Relaxed structures from a DFT study of interstitial C in MoSe2 (P63/mmc)

They can include metastable forms and reference structures, such as a clean host or a free molecule. Learned potentials proposed many of the starting structures, and made any amorphous part.

A periodic cell (CMo18Se36, charge +2), relaxed in r2SCAN+rVV10:
55
Lattice="9.916 0 0 4.958 8.5875 0 0 0 13.0926" pbc="T T T"
Se 1.792 1.042 1.528
Se 11.434 6.604 1.495
Se 8.312 0.913 1.63
Se 5.016 0.957 1.598
Se 6.63 3.822 1.58
Se 9.917 3.811 1.589
Se 3.337 3.866 1.598
Se 4.939 6.702 1.615
Se 8.244 6.685 1.585
C 14.568 8.466 3.245
Mo 3.377 1.949 3.255
Mo 6.653 1.905 3.255
Mo 10.073 1.928 3.271
Mo 4.983 4.798 3.258
Mo 8.25 4.763 3.258
Mo 11.548 4.773 3.261
Mo 12.923 7.454 3.263
Mo 9.9 7.611 3.259
Mo 6.681 7.76 3.251
Se 8.29 0.922 4.895
Se 5.014 0.961 4.914
Se 6.63 3.819 4.932
Se 9.914 3.815 4.938
Se 3.342 3.861 4.917
Se 4.949 6.705 4.897
Se 8.239 6.687 4.926
Se 1.803 1.037 4.987
Se 11.431 6.605 5.027
Se 3.312 1.913 8.148
Se 6.62 1.907 8.146
Se 9.921 1.907 8.148
Se 4.963 4.776 8.143
Se 8.267 4.774 8.147
Se 11.57 4.768 8.149
Se 6.613 7.636 8.148
Se 13.224 7.632 8.147
Se 9.916 7.635 8.15
Mo 1.666 0.963 9.802
Mo 4.971 0.961 9.803
Mo 8.274 0.958 9.801
Mo 3.317 3.825 9.803
Mo 6.622 3.824 9.803
Mo 9.924 3.821 9.801
Mo 4.966 6.686 9.802
Mo 8.27 6.686 9.804
Mo 11.577 6.685 9.801
Se 3.313 1.91 11.458
Se 6.621 1.907 11.461
Se 9.92 1.908 11.456
Se 4.963 4.777 11.459
Se 8.268 4.772 11.458
Se 11.57 4.77 11.454
Se 6.612 7.636 11.456
Se 9.916 7.633 11.457
Se 13.223 7.633 11.456

A periodic cell (CMo18Se36), relaxed in r2SCAN+rVV10:
55
Lattice="9.916 0 0 4.958 8.5875 0 0 0 13.0926" pbc="T T T"
Se 1.654 0.949 1.564
Se 4.956 0.948 1.573
Se 8.261 0.946 1.563
Se 3.317 3.804 1.556
Se 6.602 3.803 1.556
Se 9.916 3.824 1.551
Se 4.959 6.665 1.569
Se 8.259 6.688 1.552
Se 11.572 6.687 1.551
Mo 3.297 1.901 3.225
Mo 6.609 1.898 3.223
Mo 9.912 1.904 3.21
Mo 4.957 4.752 3.223
Mo 8.24 4.782 3.192
Mo 11.587 4.78 3.191
Mo 6.607 7.623 3.218
Mo 9.913 7.62 3.22
Mo 13.219 7.62 3.217
Se 9.918 3.876 4.787
Se 1.648 0.944 4.872
Se 4.958 0.943 4.882
Se 8.265 0.941 4.868
Se 3.3 3.813 4.881
Se 6.619 3.81 4.88
Se 4.959 6.666 4.88
Se 8.258 6.676 4.876
Se 11.574 6.673 4.876
Se 9.917 2.492 7.306
Se 3.245 1.876 8.24
Se 6.658 1.871 8.246
Se 4.957 4.772 8.201
Se 8.208 4.804 8.203
Se 11.624 4.816 8.21
Se 9.917 7.641 8.211
Se 6.582 7.673 8.234
Se 13.255 7.677 8.242
C 9.916 1.654 8.932
Mo 9.925 3.689 9.768
Mo 4.951 0.947 9.886
Mo 3.322 3.81 9.857
Mo 6.6 3.807 9.856
Mo 4.966 6.668 9.892
Mo 8.253 6.693 9.873
Mo 11.581 6.696 9.878
Mo 1.624 0.923 9.975
Mo 8.296 0.928 9.979
Se 4.961 4.749 11.529
Se 8.296 4.73 11.457
Se 11.537 4.731 11.461
Se 9.914 7.62 11.529
Se 3.319 1.921 11.552
Se 6.586 1.917 11.55
Se 6.621 7.58 11.581
Se 13.219 7.584 11.577
Se 9.92 1.918 11.655

A periodic cell (CMo18Se36, atomic moments summing to 1.6 μB), relaxed in r2SCAN+rVV10:
55
Lattice="9.916 0 0 4.958 8.5875 0 0 0 13.0926" pbc="T T T"
Se 4.958 0.943 1.549
Se 3.313 3.814 1.55
Se 4.958 6.665 1.548
Se 8.265 6.673 1.549
Se 1.657 0.945 1.554
Se 8.26 0.944 1.555
Se 6.605 3.814 1.55
Se 9.916 3.813 1.556
Se 11.565 6.673 1.551
Mo 3.313 1.906 3.201
Mo 6.596 1.906 3.201
Mo 9.913 1.897 3.207
Mo 4.955 4.76 3.217
Mo 8.249 4.768 3.201
Mo 11.577 4.766 3.201
Mo 6.607 7.609 3.201
Mo 9.912 7.622 3.214
Mo 13.22 7.608 3.202
Se 1.683 0.929 4.828
Se 8.235 0.929 4.831
Se 9.916 3.846 4.831
Se 4.959 0.949 4.869
Se 3.307 3.81 4.875
Se 6.611 3.81 4.875
Se 4.959 6.669 4.875
Se 8.26 6.67 4.871
Se 11.571 6.67 4.87
Se 9.927 1.909 7.118
Se 3.262 1.908 8.24
Se 6.65 1.91 8.242
Se 8.291 4.744 8.239
Se 11.539 4.745 8.239
Se 4.957 4.777 8.216
Se 9.916 7.643 8.213
Se 6.596 7.678 8.241
Se 13.236 7.677 8.242
C 9.909 1.903 8.935
Mo 4.96 0.955 9.883
Mo 3.308 3.827 9.879
Mo 6.613 3.829 9.88
Mo 9.921 3.774 9.95
Mo 4.962 6.686 9.881
Mo 8.273 6.691 9.882
Mo 11.563 6.693 9.882
Mo 1.614 0.989 9.952
Mo 8.305 0.986 9.951
Se 3.317 1.922 11.548
Se 6.595 1.921 11.546
Se 4.957 4.777 11.533
Se 8.255 4.784 11.547
Se 11.578 4.784 11.547
Se 6.614 7.625 11.549
Se 9.917 7.641 11.534
Se 13.219 7.623 11.548
Se 9.913 1.912 11.688

A periodic cell (CMo18Se36, charge -2), relaxed in r2SCAN+rVV10:
55
Lattice="9.916 0 0 4.958 8.5875 0 0 0 13.0926" pbc="T T T"
Se 1.656 0.935 1.561
Se 4.954 0.934 1.558
Se 8.253 0.933 1.566
Se 3.303 3.804 1.564
Se 6.602 3.803 1.566
Se 9.912 3.807 1.561
Se 4.951 6.659 1.566
Se 8.261 6.663 1.557
Se 11.558 6.664 1.561
Mo 3.307 1.89 3.21
Mo 6.596 1.887 3.214
Mo 9.91 1.889 3.219
Mo 4.949 4.749 3.225
Mo 8.257 4.763 3.21
Mo 11.56 4.76 3.212
Mo 6.612 7.606 3.21
Mo 9.905 7.613 3.226
Mo 13.207 7.606 3.215
Se 1.677 0.921 4.847
Se 4.953 0.934 4.89
Se 8.239 0.923 4.851
Se 3.296 3.799 4.886
Se 6.612 3.795 4.886
Se 9.912 3.834 4.853
Se 4.953 6.666 4.885
Se 8.255 6.661 4.887
Se 11.559 6.664 4.89
Se 9.929 1.919 7.098
Se 3.218 1.872 8.285
Se 6.661 1.871 8.284
Se 8.297 4.701 8.288
Se 11.5 4.699 8.284
Se 4.943 4.752 8.251
Se 9.894 7.611 8.265
Se 6.577 7.683 8.285
Se 13.225 7.675 8.28
C 9.913 1.89 8.971
Mo 4.943 0.94 9.924
Mo 3.29 3.798 9.91
Mo 6.602 3.795 9.914
Mo 4.945 6.669 9.914
Mo 8.241 6.657 9.93
Mo 11.559 6.661 9.922
Mo 1.582 0.968 10.019
Mo 8.307 0.963 10.011
Mo 9.902 3.729 10.018
Se 3.311 1.905 11.593
Se 6.574 1.897 11.588
Se 4.942 4.749 11.558
Se 8.228 4.755 11.595
Se 11.576 4.758 11.59
Se 6.592 7.592 11.598
Se 9.901 7.612 11.561
Se 13.203 7.59 11.59
Se 9.895 1.883 11.756

A periodic cell (CMo18Se36, charge -1, atomic moments summing to 0.8 μB), relaxed in r2SCAN+rVV10:
55
Lattice="9.916 0 0 4.958 8.5875 0 0 0 13.0926" pbc="T T T"
Se 1.66 0.946 1.543
Se 8.256 0.944 1.542
Se 3.315 3.809 1.542
Se 6.604 3.808 1.542
Se 9.916 3.819 1.54
Se 4.958 6.664 1.545
Se 8.265 6.681 1.536
Se 11.564 6.68 1.536
Se 4.956 0.946 1.551
Mo 3.304 1.903 3.202
Mo 6.603 1.9 3.2
Mo 9.912 1.895 3.192
Mo 4.957 4.755 3.209
Mo 8.247 4.777 3.185
Mo 11.581 4.775 3.183
Mo 6.614 7.615 3.192
Mo 9.912 7.621 3.207
Mo 13.214 7.613 3.192
Se 1.663 0.929 4.835
Se 8.251 0.928 4.832
Se 9.918 3.858 4.797
Se 4.958 0.946 4.868
Se 3.3 3.813 4.868
Se 6.62 3.809 4.868
Se 4.958 6.671 4.863
Se 8.259 6.673 4.864
Se 11.571 6.672 4.864
Se 9.925 2.156 7.117
Se 8.285 4.744 8.242
Se 4.957 4.769 8.22
Se 11.547 4.751 8.245
Se 9.914 7.637 8.228
Se 3.239 1.892 8.255
Se 6.669 1.889 8.258
Se 6.589 7.69 8.253
Se 13.246 7.689 8.25
C 9.913 1.825 8.937
Mo 4.956 0.956 9.893
Mo 9.921 3.739 9.94
Mo 3.308 3.819 9.879
Mo 6.614 3.817 9.881
Mo 4.963 6.679 9.89
Mo 8.261 6.687 9.891
Mo 11.574 6.691 9.891
Mo 1.606 0.974 9.982
Mo 8.314 0.973 9.979
Se 4.959 4.765 11.533
Se 8.261 4.768 11.539
Se 11.572 4.771 11.539
Se 9.916 7.634 11.534
Se 3.321 1.924 11.561
Se 6.589 1.92 11.559
Se 6.613 7.605 11.568
Se 13.221 7.605 11.565
Se 9.914 1.904 11.709

A periodic cell (CMo18Se36, charge +1, atomic moments summing to 0.9 μB), relaxed in r2SCAN+rVV10:
55
Lattice="9.916 0 0 4.958 8.5875 0 0 0 13.0926" pbc="T T T"
Se 11.481 6.628 1.505
Se 4.993 0.949 1.608
Se 8.284 0.946 1.619
Se 1.749 1.015 1.57
Se 3.319 3.845 1.605
Se 6.626 3.82 1.591
Se 9.915 3.852 1.56
Se 4.956 6.675 1.611
Se 8.276 6.67 1.564
C 14.68 8.523 3.246
Mo 3.355 1.934 3.258
Mo 6.636 1.907 3.257
Mo 9.983 2.015 3.259
Mo 4.973 4.776 3.258
Mo 8.266 4.775 3.257
Mo 11.542 4.789 3.258
Mo 12.991 7.493 3.258
Mo 6.707 7.646 3.254
Mo 9.916 7.595 3.257
Se 4.993 0.949 4.907
Se 8.283 0.946 4.898
Se 1.747 1.011 4.944
Se 3.319 3.844 4.91
Se 6.627 3.819 4.924
Se 4.959 6.676 4.902
Se 8.274 6.67 4.948
Se 9.915 3.851 4.957
Se 11.481 6.629 5.011
Se 3.309 1.91 8.146
Se 6.615 1.907 8.145
Se 9.918 1.907 8.149
Se 4.961 4.773 8.144
Se 8.265 4.772 8.148
Se 11.569 4.769 8.149
Se 6.611 7.635 8.148
Se 13.223 7.633 8.149
Se 9.916 7.634 8.15
Mo 1.663 0.961 9.803
Mo 4.967 0.96 9.804
Mo 8.271 0.959 9.803
Mo 3.314 3.822 9.803
Mo 6.618 3.822 9.803
Mo 9.922 3.821 9.803
Mo 4.965 6.684 9.804
Mo 8.268 6.685 9.804
Mo 11.576 6.684 9.803
Se 3.309 1.909 11.461
Se 6.616 1.907 11.463
Se 9.919 1.907 11.458
Se 4.96 4.773 11.462
Se 8.265 4.771 11.458
Se 11.57 4.769 11.457
Se 6.611 7.635 11.458
Se 9.916 7.633 11.459
Se 13.223 7.633 11.458

A periodic cell (CMo18Se36, charge +2), relaxed in r2SCAN+rVV10:
55
Lattice="9.916 0 0 4.958 8.5875 0 0 0 13.0926" pbc="T T T"
Se 1.65 0.964 1.619
Se 4.955 0.966 1.62
Se 8.259 0.965 1.619
Se 3.303 3.83 1.62
Se 6.604 3.83 1.619
Se 9.911 3.822 1.616
Se 4.953 6.694 1.617
Se 8.259 6.689 1.615
Se 11.562 6.69 1.617
Mo 3.295 1.916 3.272
Mo 6.601 1.915 3.272
Mo 9.906 1.911 3.272
Mo 4.948 4.78 3.274
Mo 8.253 4.774 3.275
Mo 11.558 4.774 3.274
Mo 6.603 7.639 3.273
Mo 9.905 7.637 3.273
Mo 13.208 7.638 3.273
Se 1.649 0.965 4.926
Se 4.954 0.966 4.924
Se 8.258 0.965 4.926
Se 3.302 3.829 4.927
Se 6.604 3.828 4.928
Se 9.912 3.82 4.932
Se 4.954 6.695 4.927
Se 8.258 6.689 4.93
Se 11.564 6.688 4.928
Se 6.535 1.943 8.096
Se 3.381 1.966 8.069
Se 8.25 4.763 8.141
Se 6.644 7.612 8.126
Se 13.122 7.599 8.113
Se 9.895 1.868 8.192
Se 4.95 4.798 8.154
Se 11.55 4.755 8.154
Se 9.888 7.645 8.158
C 9.952 0.456 9.784
Mo 1.897 1.037 9.814
Mo 4.942 0.992 9.818
Mo 8.038 0.964 9.823
Mo 3.308 3.814 9.818
Mo 6.609 3.82 9.818
Mo 9.902 3.828 9.815
Mo 4.912 6.705 9.806
Mo 8.256 6.679 9.812
Mo 11.527 6.67 9.815
Se 9.899 1.869 11.434
Se 6.535 1.944 11.547
Se 4.952 4.804 11.477
Se 8.252 4.767 11.488
Se 11.548 4.757 11.48
Se 6.641 7.625 11.486
Se 9.886 7.639 11.472
Se 13.129 7.594 11.515
Se 3.372 1.962 11.567

A periodic cell (CMo18Se36, charge +1, atomic moments summing to 0.9 μB), relaxed in r2SCAN+rVV10:
55
Lattice="9.916 0 0 4.958 8.5875 0 0 0 13.0926" pbc="T T T"
Se 1.649 0.952 1.632
Se 4.957 0.954 1.633
Se 8.263 0.953 1.63
Se 3.305 3.815 1.632
Se 6.61 3.816 1.629
Se 9.918 3.819 1.626
Se 4.953 6.676 1.63
Se 8.26 6.677 1.628
Se 11.566 6.679 1.628
Mo 3.297 1.901 3.286
Mo 6.605 1.902 3.286
Mo 9.91 1.905 3.285
Mo 4.952 4.763 3.286
Mo 8.259 4.764 3.286
Mo 11.563 4.766 3.286
Mo 6.601 7.625 3.285
Mo 9.908 7.626 3.285
Mo 13.213 7.627 3.285
Se 1.649 0.95 4.94
Se 4.958 0.954 4.939
Se 8.264 0.952 4.941
Se 3.305 3.814 4.941
Se 6.611 3.815 4.942
Se 9.919 3.817 4.945
Se 4.954 6.676 4.941
Se 8.26 6.676 4.942
Se 11.567 6.679 4.943
Se 3.298 1.826 8.101
Se 5.017 4.716 8.148
Se 6.583 7.62 8.143
Se 9.828 7.675 8.094
Se 6.605 1.903 8.164
Se 9.934 1.921 8.177
Se 8.289 4.782 8.18
Se 11.595 4.792 8.18
Se 13.197 7.699 8.16
Mo 1.669 0.931 9.826
Mo 4.932 0.939 9.823
Mo 8.269 0.995 9.827
Mo 3.355 3.627 9.818
Mo 6.654 3.801 9.827
Mo 9.952 3.836 9.832
C 12.982 5.622 9.83
Mo 4.985 6.687 9.828
Mo 8.249 6.715 9.828
Mo 11.389 6.822 9.823
Se 3.301 1.83 11.545
Se 6.601 1.899 11.488
Se 9.936 1.919 11.48
Se 5.017 4.711 11.505
Se 8.29 4.784 11.477
Se 11.644 4.805 11.46
Se 6.584 7.62 11.512
Se 13.197 7.699 11.492
Se 9.83 7.674 11.556

A periodic cell (CMo18Se36, charge +1, atomic moments summing to 0.8 μB), relaxed in r2SCAN+rVV10:
55
Lattice="9.916 0 0 4.958 8.5875 0 0 0 13.0926" pbc="T T T"
Se 4.974 0.98 1.433
Se 8.316 0.964 1.529
Se 6.633 3.856 1.546
Se 8.264 6.686 1.528
Se 11.63 6.661 1.502
Se 1.724 0.987 1.627
Se 3.349 3.795 1.623
Se 9.948 3.829 1.557
Se 4.992 6.694 1.557
Mo 6.631 1.892 3.136
Mo 9.973 7.647 3.105
Mo 9.923 1.936 3.22
Mo 4.992 4.803 3.234
Mo 8.293 4.787 3.206
Mo 11.583 4.798 3.214
Mo 6.637 7.632 3.231
Mo 13.241 7.637 3.198
Mo 3.43 1.865 3.314
C 5.146 0.831 4.136
Se 8.233 0.97 4.849
Se 1.625 0.938 4.882
Se 6.641 3.804 4.857
Se 9.931 3.844 4.886
Se 3.328 3.919 4.893
Se 4.975 6.709 4.888
Se 8.34 6.731 4.851
Se 11.561 6.74 4.856
Se 4.472 1.271 5.765
Se 6.622 1.911 8.216
Se 9.925 1.901 8.215
Se 4.963 4.769 8.21
Se 8.279 4.77 8.208
Se 11.584 4.78 8.215
Se 6.622 7.637 8.211
Se 9.93 7.636 8.211
Se 13.238 7.628 8.205
Se 3.257 1.944 8.306
Mo 1.638 0.947 9.899
Mo 4.968 0.965 9.875
Mo 8.278 0.95 9.867
Mo 6.621 3.824 9.863
Mo 9.936 3.819 9.868
Mo 3.315 3.852 9.9
Mo 4.981 6.679 9.865
Mo 8.277 6.686 9.865
Mo 11.586 6.687 9.87
Se 3.305 1.916 11.536
Se 6.623 1.91 11.517
Se 9.909 1.91 11.539
Se 4.982 4.777 11.535
Se 8.277 4.771 11.514
Se 11.571 4.785 11.538
Se 6.623 7.619 11.534
Se 9.927 7.636 11.519
Se 13.239 7.63 11.521

A periodic cell (CMo18Se36), relaxed in r2SCAN+rVV10:
55
Lattice="9.916 0 0 4.958 8.5875 0 0 0 13.0926" pbc="T T T"
Se 9.918 3.871 1.54
Se 8.311 6.656 1.539
Se 11.529 6.656 1.525
Se 4.967 0.945 1.612
Se 1.707 0.985 1.601
Se 8.241 0.976 1.619
Se 3.301 3.829 1.609
Se 6.623 3.826 1.596
Se 4.967 6.657 1.618
Mo 3.326 1.919 3.26
Mo 6.593 1.925 3.259
Mo 9.924 2.054 3.251
Mo 4.963 4.748 3.259
Mo 8.287 4.784 3.255
Mo 11.538 4.796 3.256
Mo 13.069 7.546 3.256
Mo 6.746 7.565 3.251
Mo 9.924 7.59 3.255
C 14.844 8.563 3.254
Se 4.966 0.94 4.905
Se 1.692 0.975 4.908
Se 8.242 0.986 4.906
Se 3.297 3.83 4.907
Se 6.628 3.829 4.919
Se 4.97 6.645 4.906
Se 9.918 3.869 4.967
Se 8.311 6.654 4.969
Se 11.527 6.654 4.985
Se 3.304 1.908 8.143
Se 6.61 1.908 8.143
Se 9.915 1.907 8.149
Se 4.956 4.771 8.143
Se 8.263 4.771 8.148
Se 11.567 4.771 8.147
Se 6.609 7.634 8.148
Se 9.916 7.633 8.148
Se 13.221 7.634 8.148
Mo 1.659 0.96 9.804
Mo 4.962 0.96 9.803
Mo 8.266 0.959 9.804
Mo 3.31 3.82 9.803
Mo 6.614 3.821 9.803
Mo 9.92 3.82 9.804
Mo 4.962 6.682 9.804
Mo 8.267 6.684 9.804
Mo 11.574 6.684 9.804
Se 3.305 1.908 11.464
Se 6.61 1.907 11.464
Se 9.915 1.906 11.46
Se 4.957 4.77 11.464
Se 8.262 4.77 11.459
Se 11.569 4.77 11.459
Se 6.609 7.633 11.46
Se 9.915 7.632 11.46
Se 13.222 7.634 11.46

A periodic cell (CMo38Se76), relaxed in r2SCAN+rVV10:
115
Lattice="-11.5687 -8.5875 0 -13.2214 5.725 0 -6.6107 0 -13.0926" pbc="T T T"
Se -16.523 -7.63 -11.483
Se -24.799 -4.762 -11.456
Se -21.512 -4.764 -11.492
Se -18.182 -4.752 -11.513
Se -14.853 -4.769 -11.491
Se -26.439 -1.908 -11.466
Se -23.146 -1.902 -11.467
Se -19.843 -1.87 -11.498
Se -16.519 -1.872 -11.495
Se -13.215 -1.899 -11.46
Se -9.921 -1.906 -11.463
Se -24.785 0.96 -11.461
Se -21.491 0.969 -11.466
Se -18.18 0.975 -11.467
Se -14.874 0.969 -11.461
Se -11.574 0.958 -11.461
Se -8.271 0.957 -11.481
Se -19.835 3.819 -11.471
Se -16.523 3.824 -11.464
Mo -19.856 -3.786 -9.866
Mo -16.507 -3.788 -9.865
Mo -18.181 -6.663 -9.84
Mo -14.876 -6.67 -9.82
Mo -26.447 -3.808 -9.797
Mo -23.142 -3.809 -9.807
Mo -13.22 -3.812 -9.809
Mo -24.793 -0.948 -9.803
Mo -21.49 -0.94 -9.815
Mo -18.182 -0.942 -9.825
Mo -14.873 -0.941 -9.81
Mo -11.566 -0.947 -9.799
Mo -8.265 -0.95 -9.815
Mo -23.138 1.917 -9.799
Mo -19.836 1.917 -9.806
Mo -16.528 1.92 -9.802
Mo -13.223 1.918 -9.799
Mo -9.917 1.921 -9.819
Mo -18.181 4.775 -9.816
Se -18.183 -4.694 -8.265
Se -16.532 -7.626 -8.174
Se -21.473 -4.755 -8.165
Se -14.89 -4.759 -8.166
Se -19.837 -1.902 -8.173
Se -16.529 -1.903 -8.17
Se -18.182 0.957 -8.15
Se -8.26 0.964 -8.173
Se -11.573 -4.763 -8.142
Se -26.452 -1.894 -8.144
Se -23.138 -1.901 -8.148
Se -13.225 -1.904 -8.146
Se -9.911 -1.897 -8.14
Se -21.485 0.959 -8.144
Se -14.876 0.961 -8.142
Se -11.561 0.966 -8.145
Se -19.834 3.827 -8.148
Se -16.535 3.827 -8.14
Se -13.222 3.826 -8.138
Se -18.175 -6.114 -5.756
Se -11.589 -6.682 -4.882
Se -23.152 -3.824 -4.891
Se -19.888 -3.794 -4.878
Se -16.469 -3.792 -4.88
Se -13.205 -3.82 -4.891
Se -9.903 -3.802 -4.874
Se -21.495 -0.945 -4.892
Se -18.179 -0.948 -4.891
Se -14.857 -0.944 -4.894
Se -11.543 -0.948 -4.868
Se -19.828 1.931 -4.861
Se -16.532 1.924 -4.876
Se -13.204 1.908 -4.877
Se -14.895 4.775 -4.867
Se -14.948 -6.712 -4.832
Se -8.23 -0.911 -4.816
Se -4.987 -0.912 -4.816
Se -9.841 1.873 -4.831
C -6.608 1.664 -4.124
Mo -18.178 -4.893 -3.298
Mo -13.231 -7.633 -3.204
Mo -21.503 -4.777 -3.223
Mo -14.852 -4.775 -3.223
Mo -11.563 -4.77 -3.224
Mo -8.259 -4.774 -3.217
Mo -23.142 -1.91 -3.231
Mo -19.841 -1.899 -3.227
Mo -16.514 -1.896 -3.229
Mo -13.213 -1.908 -3.226
Mo -9.905 -1.908 -3.194
Mo -6.608 -1.918 -3.163
Mo -18.176 0.95 -3.218
Mo -14.871 0.956 -3.226
Mo -11.559 0.956 -3.202
Mo -16.533 3.816 -3.194
Mo -13.226 3.818 -3.22
Mo -8.231 0.932 -3.078
Mo -4.986 0.931 -3.078
Se -11.562 -6.679 -1.565
Se -23.144 -3.811 -1.563
Se -19.809 -3.843 -1.617
Se -16.547 -3.839 -1.619
Se -13.209 -3.811 -1.562
Se -9.914 -3.829 -1.556
Se -21.49 -0.964 -1.567
Se -18.176 -0.969 -1.566
Se -14.869 -0.955 -1.569
Se -11.573 -0.954 -1.554
Se -16.52 1.894 -1.556
Se -13.227 1.911 -1.561
Se -14.868 4.77 -1.551
Se -14.843 -6.655 -1.514
Se -6.605 -3.849 -1.54
Se -8.271 -1.002 -1.48
Se -4.945 -1.003 -1.479
Se -9.944 1.931 -1.514
Se -6.609 1.932 -1.398

A periodic cell (CMo38Se76, charge -2), relaxed in r2SCAN+rVV10:
115
Lattice="-11.5687 -8.5875 0 -13.2214 5.725 0 -6.6107 0 -13.0926" pbc="T T T"
Se -16.512 -7.639 -11.497
Se -21.492 -4.761 -11.473
Se -18.174 -4.76 -11.497
Se -14.856 -4.763 -11.479
Se -26.417 -1.913 -11.464
Se -19.83 -1.887 -11.465
Se -16.518 -1.888 -11.464
Se -9.926 -1.922 -11.463
Se -11.579 0.947 -11.456
Se -8.269 0.95 -11.495
Se -21.484 0.953 -11.451
Se -19.829 3.804 -11.477
Se -16.508 3.804 -11.461
Se -24.786 -4.771 -11.443
Se -23.131 -1.903 -11.448
Se -13.219 -1.905 -11.446
Se -24.782 0.952 -11.45
Se -18.173 0.958 -11.449
Se -14.874 0.953 -11.438
Mo -18.175 -6.679 -9.839
Mo -14.859 -6.681 -9.834
Mo -26.437 -3.816 -9.792
Mo -23.132 -3.813 -9.793
Mo -19.828 -3.804 -9.832
Mo -16.519 -3.805 -9.834
Mo -13.216 -3.816 -9.796
Mo -24.782 -0.953 -9.788
Mo -21.48 -0.951 -9.789
Mo -18.174 -0.95 -9.794
Mo -14.87 -0.953 -9.784
Mo -11.565 -0.957 -9.791
Mo -8.267 -0.96 -9.831
Mo -23.134 1.906 -9.789
Mo -19.83 1.907 -9.797
Mo -16.524 1.909 -9.784
Mo -13.219 1.908 -9.786
Mo -9.919 1.907 -9.828
Mo -18.168 4.764 -9.832
Se -16.501 -7.644 -8.203
Se -21.463 -4.776 -8.15
Se -14.885 -4.779 -8.155
Se -18.173 -4.746 -8.202
Se -8.277 0.943 -8.198
Se -19.828 3.834 -8.153
Se -11.568 -4.769 -8.128
Se -26.447 -1.903 -8.137
Se -23.13 -1.909 -8.126
Se -19.824 -1.916 -8.138
Se -16.526 -1.919 -8.136
Se -13.216 -1.913 -8.127
Se -9.902 -1.903 -8.136
Se -21.478 0.958 -8.128
Se -18.18 0.957 -8.128
Se -14.871 0.954 -8.12
Se -11.554 0.956 -8.135
Se -16.53 3.827 -8.135
Se -13.215 3.82 -8.127
Se -18.169 -6.675 -5.942
Se -11.599 -6.683 -4.865
Se -23.123 -3.837 -4.853
Se -13.252 -3.83 -4.853
Se -9.91 -3.799 -4.866
Se -21.475 -0.979 -4.865
Se -14.892 -0.978 -4.864
Se -11.547 -0.944 -4.851
Se -19.834 1.931 -4.855
Se -16.545 1.923 -4.866
Se -13.206 1.905 -4.864
Se -14.905 4.783 -4.851
Se -14.984 -6.694 -4.789
Se -19.773 -3.904 -4.787
Se -16.597 -3.902 -4.788
Se -18.186 -0.987 -4.849
Se -8.226 -0.859 -4.792
Se -5.003 -0.86 -4.791
Se -9.818 1.892 -4.79
C -6.613 1.905 -4.084
Mo -13.242 -7.628 -3.18
Mo -21.487 -4.777 -3.16
Mo -14.885 -4.775 -3.159
Mo -11.57 -4.769 -3.212
Mo -8.265 -4.779 -3.212
Mo -23.148 -1.912 -3.212
Mo -19.838 -1.928 -3.179
Mo -16.532 -1.926 -3.179
Mo -13.221 -1.908 -3.207
Mo -9.904 -1.903 -3.182
Mo -6.614 -1.906 -3.162
Mo -18.185 0.945 -3.207
Mo -14.88 0.95 -3.217
Mo -11.561 0.959 -3.182
Mo -16.547 3.819 -3.182
Mo -13.233 3.816 -3.206
Mo -18.183 -4.843 -3.034
Mo -8.208 0.986 -3.038
Mo -5.024 0.985 -3.036
Se -11.568 -6.674 -1.551
Se -9.914 -3.828 -1.551
Se -14.87 -0.95 -1.55
Se -16.53 1.893 -1.551
Se -13.239 1.908 -1.551
Se -14.849 -6.668 -1.474
Se -23.164 -3.809 -1.539
Se -19.867 -3.8 -1.474
Se -16.502 -3.798 -1.472
Se -13.204 -3.807 -1.539
Se -6.616 -3.843 -1.539
Se -21.502 -0.957 -1.549
Se -18.184 -0.956 -1.538
Se -11.572 -0.957 -1.541
Se -8.269 -0.992 -1.476
Se -4.96 -0.995 -1.475
Se -9.955 1.92 -1.476
Se -14.882 4.766 -1.54
Se -6.617 1.904 -1.285
